Relaxed structures: MoO3

The amount of F in MoO3 was varied, by putting it in place of one O atom (site 2 of 3) in cells of 32, 16 and 8 atoms. In each cell the atoms and the lattice relaxed.

F substituting for O (site 2 of 3) in MoO3 (P21/m), 4.17% F, spin-polarized, relaxed in r2SCAN+rVV10 (our DFT code):
32
Lattice="-7.52 0 0 -3.76 -6.3293 -3.5244 -3.76 -1.8946 7.2269" pbc="T T T"
O -8.501 -6.256 -2.534
O -4.659 -6.256 -2.534
Mo -8.542 -4.648 -2.122
Mo -4.618 -4.648 -2.122
O -2.82 -4.166 -2.008
F -6.58 -4.098 -1.989
O -8.404 -4.775 -0.266
O -4.756 -4.775 -0.266
O -6.58 -2.489 0.328
O -2.82 -2.517 0.32
O -12.223 -7.133 1.076
O -8.457 -7.133 1.076
Mo -12.22 -5.528 1.506
Mo -8.46 -5.528 1.506
O -10.34 -5.041 1.575
O -6.58 -5.059 1.673
O -8.46 -3.185 2.11
O -4.699 -3.185 2.11
Mo -6.58 -2.681 2.157
Mo -2.82 -2.677 2.155
O -6.58 -1.085 2.628
O -2.82 -1.071 2.593
O -12.163 -5.754 3.412
O -8.517 -5.754 3.412
O -6.58 -3.452 3.964
O -10.34 -3.439 3.96
O -12.21 -4.1 5.731
O -8.47 -4.1 5.731
Mo -6.58 -3.578 5.788
Mo -10.34 -3.546 5.79
O -10.34 -1.945 6.229
O -6.58 -1.981 6.251

F substituting for O (site 2 of 3) in MoO3 (P21/m), 4.17% F, spin-polarized, relaxed in rVV10 (our DFT code):
32
Lattice="-7.6052 0 0 -3.8026 -6.4903 -3.5982 -3.8026 -1.9037 7.308" pbc="T T T"
O -8.589 -6.399 -2.595
O -4.72 -6.399 -2.595
Mo -8.638 -4.769 -2.179
Mo -4.671 -4.769 -2.179
O -2.852 -4.295 -2.058
F -6.655 -4.201 -2.033
O -8.499 -4.888 -0.297
O -4.81 -4.888 -0.297
O -2.852 -2.559 0.315
O -6.655 -2.541 0.323
O -12.36 -7.273 1.065
O -8.554 -7.273 1.065
Mo -12.358 -5.644 1.491
Mo -8.556 -5.644 1.491
O -10.457 -5.153 1.567
O -6.655 -5.174 1.666
O -8.557 -3.243 2.116
O -4.752 -3.243 2.116
Mo -6.655 -2.735 2.188
Mo -2.852 -2.731 2.186
O -2.852 -1.102 2.624
O -6.655 -1.114 2.654
O -12.302 -5.868 3.427
O -8.613 -5.868 3.427
O -10.457 -3.498 3.994
O -6.655 -3.512 3.996
O -12.351 -4.153 5.78
O -8.563 -4.153 5.78
Mo -10.457 -3.605 5.86
Mo -6.655 -3.629 5.858
O -10.457 -1.979 6.295
O -6.655 -2.005 6.308

F substituting for O (site 2 of 3) in MoO3 (P21/m), 8.33% F, relaxed in r2SCAN+rVV10 (our DFT code):
16
Lattice="3.8185 -0.9283 3.5991 -3.8185 -0.9282 3.5991 0.0001 -6.2412 -3.5268" pbc="T T T"
O -0.955 -4.699 -0.239
O 0.943 -2.503 0.322
O -0.924 -7.068 1.069
O 2.81 -7.068 1.07
Mo -0.866 -5.461 1.485
Mo 2.752 -5.461 1.485
F -2.876 -5.025 1.579
O 0.943 -5.035 1.608
O -0.974 -3.118 2.087
O 2.861 -3.119 2.087
Mo -2.876 -2.585 2.23
Mo 0.943 -2.61 2.212
O 0.943 -0.992 2.596
O -2.876 -0.985 2.676
O -0.978 -5.628 3.36
O 0.943 -3.382 3.943

F substituting for O (site 2 of 3) in MoO3 (P21/m), 8.33% F, relaxed in rVV10 (our DFT code):
16
Lattice="3.8623 -0.9392 3.6425 -3.8623 -0.9395 3.6425 -0.0002 -6.4004 -3.5911" pbc="T T T"
O -0.966 -4.814 -0.257
O 0.953 -2.553 0.321
O -0.94 -7.214 1.066
O 2.848 -7.214 1.068
Mo -0.876 -5.586 1.488
Mo 2.783 -5.586 1.488
O 0.954 -5.163 1.61
F -2.909 -5.14 1.584
O -0.985 -3.185 2.105
O 2.892 -3.185 2.104
Mo 0.953 -2.664 2.234
Mo -2.909 -2.643 2.25
O 0.953 -1.025 2.626
O -2.909 -1.019 2.699
O -0.989 -5.754 3.385
O 0.954 -3.446 3.983

F substituting for O (site 2 of 3) in MoO3 (P21/m), 16.7% F, relaxed in r2SCAN+rVV10 (our DFT code) (doubtful):
8
Lattice="-3.8712 0 0 0 -0.9227 3.5858 0 7.1344 -0.0757" pbc="T T T"
O -2.903 4.655 0.242
O -0.968 0.06 0.971
Mo -0.968 1.662 1.383
F -2.903 2.131 1.504
O -0.968 4.052 1.999
Mo -2.903 4.572 2.132
O -2.903 6.182 2.547
O -0.968 1.533 3.262

F substituting for O (site 2 of 3) in MoO3 (P21/m), 16.7% F, relaxed in rVV10 (our DFT code):
8
Lattice="-3.9171 0 0 0 -0.9334 3.628 0 7.3139 -0.0517" pbc="T T T"
O -2.938 4.779 0.263
O -0.979 0.086 0.989
Mo -0.979 1.709 1.407
F -2.938 2.184 1.529
O -0.979 4.165 2.039
Mo -2.938 4.692 2.175
O -2.938 6.324 2.595
O -0.979 1.583 3.308

F substituting for O (site 2 of 3) in MoO3 (P21/m), 16.7% F, relaxed in LDA (GPAW):
8
Lattice="-3.8279 0 0 0 -0.911 3.5404 0 6.9655 -0.095" pbc="T T T"
O -2.871 4.54 0.224
O -0.957 0.043 0.955
Mo -0.957 1.63 1.363
F -2.871 2.056 1.473
O -0.957 3.948 1.96
Mo -2.871 4.457 2.091
O -2.871 6.049 2.5
O -0.957 1.495 3.216
